Crystal record: CoIn2Ni2 (I4mm)

CoIn2Ni2 was derived from CoPd2Ni2 (I4mm; itself made from Ni by substitution) by replacing Pd by In.

The geometry is from PBEsol (our DFT code, 420 eV cutoff) under symmetry constraints. Single-point runs followed with the hybrid HSE06 (our DFT code) and r2SCAN (VASP). Values from the machine-learned potential PET-OMat-S follow a separate relaxation.

Computing times, on virtual CPUs of a shared AMD EPYC server
Method | k-points | One run
PBEsol (our DFT code) | 12×12×12 | 1.9 min on 1 CPU
r2SCAN (VASP) | 12×12×12 | not given
HSE06 (our DFT code) | 10×10×10 | 51 s on 16 CPUs
HSE12 (our DFT code) | 10×10×10 | 14 min on 16 CPUs
PET-OMat-S | n/a | under 1 s on 1 CPU
PBEsol+DMFT (w2dynamics) | 12×12×12 | not given
One run is the wall time to compute the 5-atom cell from scratch, at fixed geometry with those k-points, plus any analysis of its bands, orbitals and charges, which differs between methods. DMFT's k-points and times are for primitive cells, which can have fewer atoms, and one run covers its bands and all the iterations of its loop.

The cell's proportions changed by 35% as it relaxed. HSE06 tends to make a metal's bands too wide and its moments too large, so a GGA is often nearer to measurement. The density of states is a broadened average over interpolated bands, and can be 20% or more from the value at the Fermi level itself. Bulk CoIn2Ni2 was computed with parallel spins. At its relaxed geometry under PBEsol, the lower of two antiparallel starts ends within 15 meV per magnetic atom, so the true order is left open.

The crystal is tetragonal (I4mm). Its primitive cell in POSCAR format:
CoIn2Ni2
1.0
0 -3.0344 0
-3.0344 0 0
1.5172 -1.5172 -7.5911
Co Ni In
1 2 2
Direct
0.611 0.389 0.7781
0.4005 0.5995 0.199
0.1893 0.8107 0.6214
0.0058 0.9942 0.9883
0.7934 0.2066 0.4132

Property | Method and value
Formation energy (eV/atom) | PBEsol gives 0.019, PET-OMat-S gives 0.043
Spin moment per atom (μB) | PBEsol gives 0.30, HSE06 gives 0.39, r2SCAN gives 0.39
Volume per atom (Å³) | PBEsol gives 13.98, PET-OMat-S gives 14.66
Bulk modulus (GPa) | PET-OMat-S gives 123
Density of states at E_F (states/eV per atom) | PBEsol gives 0.86, HSE06 gives 0.33, r2SCAN gives 0.63

It has no band gap in PBEsol, and the states at the Fermi level are mainly Co d and Ni d. It has none in HSE06 or HSE12 either. Dynamical mean-field theory (PBEsol+DMFT in w2dynamics; U = 7.3 eV and J = 0.88 eV on Co d; U = 8.5 eV and J = 0.93 eV on Ni d) describes the paramagnet at 600 K. Such results depend on U and J. The paramagnet is a Fermi liquid. It has a mass enhancement of 2.4 and unscreened d moments of up to 0.9 μB.

At 0 K, PET-OMat-S finds it unstable, with imaginary vibration in a supercell of 80 atoms (down to 51i cm⁻¹).